Relaxed structures: SnO

In a sheet of SnO, every Sn atom was replaced by Mg, Ge or Pb. Each began in the structure of SnO, and the atoms and the in-plane lattice relaxed within its symmetry.

A sheet of PbO, relaxed in PBEsol (Quantum ESPRESSO):
4
Lattice="3.9855 0 0 0 3.9855 0 0 0 15.4443" pbc="T T F"
Pb 2.989 2.989 6.527
O 2.989 0.996 7.722
O 0.996 2.989 7.722
Pb 0.996 0.996 8.917

A sheet of PbO, held on the lattice of SnO, relaxed in PBEsol (Quantum ESPRESSO):
4
Lattice="3.792 0 0 0 3.792 0 0 0 15.324" pbc="T T F"
Pb 2.844 2.844 6.395
O 2.844 0.948 7.662
O 0.948 2.844 7.662
Pb 0.948 0.948 8.929
